Computed properties of HfZr (Pm-3m)

This crystal was derived from HfZr (R-3m; itself made from Zr by substitution) by relaxing it anew from the CsCl type structure.

How was it computed?
PBE: plane-wave DFT (Quantum ESPRESSO), gave the structure
SevenNet-l3i5: machine-learned potential, relaxed for itself
SCAN: meta-GGA DFT (GPAW), relaxed for itself

Computing times, on virtual CPUs of a shared server
Method | k-points | One run
PBE (Quantum ESPRESSO) | 10×10×10 | 20 s on 1 CPU
SCAN (GPAW) | 10×10×10 | not given
SevenNet-l3i5 | n/a | under 1 s on 1 CPU
One run is the wall time to compute the 2-atom cell from scratch, at fixed geometry with those k-points, plus any analysis of its bands, orbitals and charges, which differs between methods.

A machine-learned potential finds that this structure, once disturbed, distorts and gains at least 147 meV per atom. The density of states is a broadened average over interpolated bands, and can be 20% or more from the value at the Fermi level itself. The Fermi velocity is from interpolated bands, which at times puts it 10 to 20% too low.

Where are the atoms?
{"space_group": "Pm-3m (No. 221)", "abc_angstrom": [3.559, 3.559, 3.559], "angles": [90, 90, 90], "sites": [["Hf", "1a", 0, 0, 0], ["Zr", "1b", 0.5, 0.5, 0.5]]}

What is known of its stability?
At 0 K, PBE finds it unstable against strain. In PBE another structure, of space group P-6m2, lies 134 meV/atom lower.

What does the calculation predict?
Property | Method and value
Formation energy (eV/atom) | PBE gives 0.133, SevenNet-l3i5 gives 0.087, SCAN gives 0.141
Volume per atom (Å³) | PBE gives 22.54, SevenNet-l3i5 gives 22.65, SCAN gives 21.96
Density of states at E_F (states/eV per atom) | PBE gives 1.84, SCAN gives 1.69
Highest phonon at Γ (cm⁻¹) | PBE gives 153, SevenNet-l3i5 gives 108
Mean Fermi velocity (10⁵ m/s) | PBE gives 3.7, SCAN gives 4.0

It has no band gap in PBE, and the states at the Fermi level are mainly Hf d and Zr d.